Crystal record: In5GaN6 (R3)

This crystal was built from In5AlN6 (R3; itself made from InN by substitution) by replacing Al by Ga.

Method
We optimised the atoms and lattice with plane-wave r2SCAN in VASP, keeping the symmetry. For comparison we relaxed it with PBEsol (VASP) and the machine-learned potential SevenNet-l3i5.

Computing times, on virtual CPUs of a shared server
Method | k-points | Work | Runs | Total CPU time
r2SCAN (VASP) | 5×5×5 | 4 cells of 12 atoms, relaxed | 37 | 3.2 h
PBEsol (VASP) | 5×5×5 | 4 cells of 12 atoms, relaxed | 33 | 83 min
rSCAN (VASP) | 5×5×5 | 4 cells of 12 atoms, fixed geometry | 13 | 76 min
SevenNet-l3i5 | n/a | 4 cells of 12 atoms, relaxed, some with phonons and elastic constants | 85 | 1 min
This crystal was computed as one of a series. A total includes any relaxation, mostly from another method's geometry, and further runs for band edges, spin states, other properties or references, whose cells and meshes can differ.

Properties
Property | Method and value
Band gap (eV) | r2SCAN gives 0.29, PBEsol gives 0.00
Formation energy (eV/atom) | r2SCAN gives −0.198, PBEsol gives −0.110, SevenNet-l3i5 gives −0.030
Volume per atom (Å³) | r2SCAN gives 14.86, PBEsol gives 14.73, SevenNet-l3i5 gives 15.30
Bulk modulus (GPa) | SevenNet-l3i5 gives 132

The r2SCAN gap is so narrow that the bands may be crossed or inverted. The tight-binding model GFN1-xTB disagrees on the bulk modulus, giving 80 GPa.

Experiment
The measured band gap is 0.94 eV (Wang, 2010; on samples of about this composition whose sites are disordered), while r2SCAN gives 0.29 eV.

Stability
At 0 K, SevenNet-l3i5 finds no imaginary vibration at the zone centre.

Structure
data_In5GaN6
_symmetry_space_group_name_H-M 'R3'
_symmetry_Int_Tables_number 146
_cell_length_a 6.045
_cell_length_b 6.045
_cell_length_c 16.9
_cell_angle_alpha 90
_cell_angle_beta 90
_cell_angle_gamma 120
loop_
_atom_site_label
_atom_site_fract_x
_atom_site_fract_y
_atom_site_fract_z
N1 0 0 0.7025
N2 0.3121 0.3075 0.2043
N3 0 0 0.0485
N4 0 0 0.3769
Ga1 0 0 0.166
In1 0 0 0.8303
In2 0.3331 0.3263 0.3332
In3 0 0 0.5034

In has 4 N at 2.13 to 2.19 Å; Ga has 4 N at 1.98 to 1.99 Å.